Relaxed structures: In2Ga2N3As

Hydrostatic pressure was applied to In2Ga2N3As. The atoms and the lattice relaxed at each pressure.

In2Ga2N3As (P3m1), unstable to distortion according to a learned potential, relaxed in PBE+D3(BJ):
{"group": "P3m1", "cell": {"a": 3.243, "c": 14.198}, "sites": [["As", "1b", "1/3", "2/3", 0.6094], ["Ga", "1b", "1/3", "2/3", 0.4327], ["Ga", "1c", "2/3", "1/3", 0.2486], ["In", "1b", "1/3", "2/3", 0.0507], ["In", "1c", "2/3", "1/3", 0.8318], ["N", "1b", "1/3", "2/3", 0.2044], ["N", "1c", "2/3", "1/3", 0.3866], ["N", "1c", "2/3", "1/3", 0.9858]]}

In2Ga2N3As (P3m1), at 1 GPa, relaxed in r2SCAN+D3(BJ):
{"group": "P3m1", "cell": {"a": 3.21, "c": 14.214}, "sites": [["As", "1b", "1/3", "2/3", 0.6053], ["Ga", "1b", "1/3", "2/3", 0.4309], ["Ga", "1c", "2/3", "1/3", 0.2487], ["In", "1b", "1/3", "2/3", 0.0523], ["In", "1c", "2/3", "1/3", 0.8357], ["N", "1b", "1/3", "2/3", 0.2045], ["N", "1c", "2/3", "1/3", 0.385], ["N", "1c", "2/3", "1/3", 0.9875]]}

In2Ga2N3As (P3m1), at 1 GPa, relaxed in PBE+D3(BJ):
{"group": "P3m1", "cell": {"a": 3.233, "c": 14.082}, "sites": [["As", "1b", "1/3", "2/3", 0.6119], ["Ga", "1b", "1/3", "2/3", 0.4343], ["Ga", "1c", "2/3", "1/3", 0.2489], ["In", "1b", "1/3", "2/3", 0.0497], ["In", "1c", "2/3", "1/3", 0.8291], ["N", "1b", "1/3", "2/3", 0.2043], ["N", "1c", "2/3", "1/3", 0.3878], ["N", "1c", "2/3", "1/3", 0.9841]]}

In2Ga2N3As (P3m1), at 2 GPa, relaxed in r2SCAN+D3(BJ):
{"group": "P3m1", "cell": {"a": 3.201, "c": 14.113}, "sites": [["As", "1b", "1/3", "2/3", 0.6075], ["Ga", "1b", "1/3", "2/3", 0.4323], ["Ga", "1c", "2/3", "1/3", 0.2489], ["In", "1b", "1/3", "2/3", 0.0514], ["In", "1c", "2/3", "1/3", 0.8334], ["N", "1b", "1/3", "2/3", 0.2045], ["N", "1c", "2/3", "1/3", 0.3861], ["N", "1c", "2/3", "1/3", 0.986]]}

In2Ga2N3As (P3m1), at 2 GPa, relaxed in PBE+D3(BJ):
{"group": "P3m1", "cell": {"a": 3.223, "c": 13.988}, "sites": [["As", "1b", "1/3", "2/3", 0.6139], ["Ga", "1b", "1/3", "2/3", 0.4355], ["Ga", "1c", "2/3", "1/3", 0.2491], ["In", "1b", "1/3", "2/3", 0.0489], ["In", "1c", "2/3", "1/3", 0.827], ["N", "1b", "1/3", "2/3", 0.2043], ["N", "1c", "2/3", "1/3", 0.3887], ["N", "1c", "2/3", "1/3", 0.9827]]}

In2Ga2N3As (P3m1), at 3 GPa, relaxed in r2SCAN+D3(BJ):
{"group": "P3m1", "cell": {"a": 3.193, "c": 14.023}, "sites": [["As", "1b", "1/3", "2/3", 0.6094], ["Ga", "1b", "1/3", "2/3", 0.4334], ["Ga", "1c", "2/3", "1/3", 0.2491], ["In", "1b", "1/3", "2/3", 0.0507], ["In", "1c", "2/3", "1/3", 0.8313], ["N", "1b", "1/3", "2/3", 0.2045], ["N", "1c", "2/3", "1/3", 0.387], ["N", "1c", "2/3", "1/3", 0.9846]]}

In2Ga2N3As (P3m1), at 3 GPa, relaxed in PBE+D3(BJ):
{"group": "P3m1", "cell": {"a": 3.214, "c": 13.904}, "sites": [["As", "1b", "1/3", "2/3", 0.6155], ["Ga", "1b", "1/3", "2/3", 0.4366], ["Ga", "1c", "2/3", "1/3", 0.2493], ["In", "1b", "1/3", "2/3", 0.0483], ["In", "1c", "2/3", "1/3", 0.8251], ["N", "1b", "1/3", "2/3", 0.2042], ["N", "1c", "2/3", "1/3", 0.3895], ["N", "1c", "2/3", "1/3", 0.9814]]}

In2Ga2N3As (P3m1), at 4 GPa, relaxed in r2SCAN+D3(BJ):
{"group": "P3m1", "cell": {"a": 3.185, "c": 13.937}, "sites": [["As", "1b", "1/3", "2/3", 0.6112], ["Ga", "1b", "1/3", "2/3", 0.4345], ["Ga", "1c", "2/3", "1/3", 0.2493], ["In", "1b", "1/3", "2/3", 0.05], ["In", "1c", "2/3", "1/3", 0.8294], ["N", "1b", "1/3", "2/3", 0.2044], ["N", "1c", "2/3", "1/3", 0.3878], ["N", "1c", "2/3", "1/3", 0.9833]]}

In2Ga2N3As (P3m1), at 4 GPa, relaxed in PBE+D3(BJ):
{"group": "P3m1", "cell": {"a": 3.206, "c": 13.827}, "sites": [["As", "1b", "1/3", "2/3", 0.6171], ["Ga", "1b", "1/3", "2/3", 0.4376], ["Ga", "1c", "2/3", "1/3", 0.2495], ["In", "1b", "1/3", "2/3", 0.0477], ["In", "1c", "2/3", "1/3", 0.8234], ["N", "1b", "1/3", "2/3", 0.2042], ["N", "1c", "2/3", "1/3", 0.3903], ["N", "1c", "2/3", "1/3", 0.9803]]}
